Relaxed structures: Ag2Cu2Al

Films of Ag2Cu2Al with (11-20) faces were cut to different thicknesses. Each has the bulk's composition, and bare surfaces. The in-plane lattice was held at the bulk's, and all atoms relaxed.

The (11-20) surface of Ag2Cu2Al (R3m), 4.2 Å film, relaxed in PBEsol (VASP):
15
Lattice="10.8729 0.0117 0 -0.7159 4.7615 0 0 0 15.7868" pbc="T T F"
Ag 4.276 1.584 6.433
Al 6.187 3.441 6.44
Ag 1.38 4.184 6.496
Cu 8.646 0.425 6.702
Cu 10.351 2.29 6.735
Al 6.504 1.064 7.893
Ag 1.825 1.805 7.893
Cu 8.233 2.863 7.893
Ag 3.852 3.947 7.893
Cu 10.035 4.668 7.893
Cu 8.646 0.425 9.084
Cu 10.351 2.29 9.052
Al 6.187 3.441 9.346
Ag 1.38 4.184 9.291
Ag 4.276 1.584 9.354

The (11-20) surface of Ag2Cu2Al (R3m), 5.6 Å film, relaxed in PBEsol (VASP):
20
Lattice="10.8729 0.0117 0 -0.7159 4.7615 0 0 0 17.1802" pbc="T T F"
Ag 4.232 1.637 6.421
Al 6.188 3.484 6.533
Ag 1.38 4.127 6.501
Cu 8.658 0.446 6.886
Cu 10.381 2.245 6.89
Al 6.47 1.102 7.749
Ag 1.847 1.749 7.831
Cu 8.239 2.856 7.817
Ag 3.85 4.002 7.766
Cu 10.057 4.612 7.873
Cu 10.414 2.231 9.307
Ag 1.489 4.13 9.35
Cu 8.597 0.475 9.363
Ag 4.208 1.621 9.414
Al 6.112 3.482 9.431
Cu 8.3 2.826 10.294
Cu 10.023 4.626 10.29
Al 6.546 1.103 10.648
Ag 1.738 1.746 10.68
Ag 3.874 4.017 10.759

The (11-20) surface of Ag2Cu2Al (R3m), 7.0 Å film, relaxed in PBEsol (VASP):
25
Lattice="10.8729 0.0117 0 -0.7159 4.7615 0 0 0 18.5736" pbc="T T F"
Ag 4.24 1.597 6.366
Al 6.237 3.442 6.432
Ag 1.345 4.174 6.481
Cu 8.689 0.413 6.853
Cu 10.34 2.297 6.906
Ag 3.86 3.954 7.726
Al 6.491 1.065 7.763
Ag 1.82 1.794 7.821
Cu 8.232 2.86 7.974
Cu 10.055 4.66 8.014
Cu 8.607 0.467 9.287
Ag 4.227 1.576 9.287
Cu 10.374 2.277 9.287
Al 6.109 3.452 9.287
Ag 1.491 4.17 9.287
Cu 8.232 2.86 10.599
Cu 10.055 4.66 10.559
Al 6.491 1.065 10.81
Ag 1.82 1.794 10.753
Ag 3.86 3.954 10.848
Cu 8.689 0.413 11.721
Cu 10.34 2.297 11.668
Al 6.237 3.442 12.142
Ag 1.345 4.174 12.092
Ag 4.24 1.597 12.207

The (11-20) surface of Ag2Cu2Al (R3m), 8.4 Å film, relaxed in PBEsol (VASP):
30
Lattice="10.8729 0.0117 0 -0.7159 4.7615 0 0 0 19.9671" pbc="T T F"
Ag 4.273 1.588 6.326
Al 6.254 3.444 6.406
Ag 1.305 4.169 6.488
Cu 8.673 0.428 6.944
Cu 10.342 2.27 6.989
Ag 3.854 3.948 7.669
Al 6.484 1.069 7.805
Ag 1.843 1.79 7.801
Cu 8.231 2.85 7.976
Cu 10.04 4.662 8.064
Ag 4.229 1.566 9.259
Al 6.132 3.465 9.262
Ag 1.467 4.159 9.285
Cu 8.616 0.501 9.406
Cu 10.386 2.287 9.388
Cu 8.258 2.882 10.561
Cu 10.028 4.668 10.579
Al 6.49 1.084 10.705
Ag 1.825 1.778 10.683
Ag 3.871 3.947 10.708
Cu 10.398 2.281 11.903
Cu 8.589 0.469 11.991
Al 6.126 3.45 12.162
Ag 1.485 4.171 12.166
Ag 4.212 1.568 12.298
Cu 8.315 2.808 13.023
Cu 9.984 4.651 12.978
Ag 1.662 1.788 13.479
Al 6.612 1.063 13.561
Ag 3.915 3.969 13.641
